Relaxed structures: CdSnS3

A uniaxial stress strained CdSnS3 along [1-100]. Positive strain is tensile. Indices refer to the conventional cell of the ordered crystal (R3m). The atoms and the rest of the lattice relaxed, so that the only stress is the imposed one.

CdSnS3 (R3m), -3% uniaxial strain along [1-100], relaxed in PBE+D3(BJ) (GPAW) (doubtful):
{"group": "Cm", "cell": {"a": 6.458, "b": 3.895, "c": 8.827, "beta": 104.5}, "sites": [["Cd", "2a", 0.395, 0, 0.2276], ["S", "2a", 0.0043, 0, 0.9804], ["S", "2a", 0.215, 0, 0.6381], ["S", "2a", 0.2802, 0.5, 0.3549], ["Sn", "2a", 0.1056, 0.5, 0.7989]]}

CdSnS3 (R3m), -1.5% uniaxial strain along [1-100], relaxed in PBE+D3(BJ) (GPAW):
{"group": "Cm", "cell": {"a": 6.558, "b": 3.869, "c": 8.776, "beta": 104.75}, "sites": [["Cd", "2a", 0.4016, 0, 0.2282], ["S", "2a", 0.2135, 0, 0.6374], ["S", "2a", 0.2822, 0.5, 0.3549], ["S", "2a", 0.5, 0.5, 0.9809], ["Sn", "2a", 0.1027, 0.5, 0.7985]]}

CdSnS3 (R3m), +1.5% uniaxial strain along [1-100], relaxed in PBE+D3(BJ) (GPAW):
{"group": "Cm", "cell": {"a": 6.758, "b": 3.819, "c": 8.66, "beta": 104.27}, "sites": [["Cd", "2a", 0.4215, 0, 0.2316], ["S", "2a", 0.2108, 0, 0.636], ["S", "2a", 0.2898, 0.5, 0.3552], ["S", "2a", 0.4832, 0.5, 0.98], ["Sn", "2a", 0.0947, 0.5, 0.7972]]}

CdSnS3 (R3m), +3% uniaxial strain along [1-100], relaxed in PBE+D3(BJ) (GPAW):
{"group": "Cm", "cell": {"a": 6.858, "b": 3.798, "c": 8.609, "beta": 103.81}, "sites": [["Cd", "2a", 0.4313, 0, 0.2339], ["S", "2a", 0.2097, 0, 0.6356], ["S", "2a", 0.2931, 0.5, 0.3553], ["S", "2a", 0.4751, 0.5, 0.9788], ["Sn", "2a", 0.0909, 0.5, 0.7965]]}

CdSnS3 (R3m), +3% uniaxial strain along [1-100], other dimensions held, relaxed in PBE+D3(BJ) (GPAW):
{"group": "Cm", "cell": {"a": 6.858, "b": 3.844, "c": 8.735, "beta": 105.17}, "sites": [["Cd", "2a", 0.4225, 0, 0.2357], ["S", "2a", 0.2091, 0, 0.6384], ["S", "2a", 0.2886, 0.5, 0.3514], ["S", "2a", 0.4857, 0.5, 0.9768], ["Sn", "2a", 0.094, 0.5, 0.7977]]}
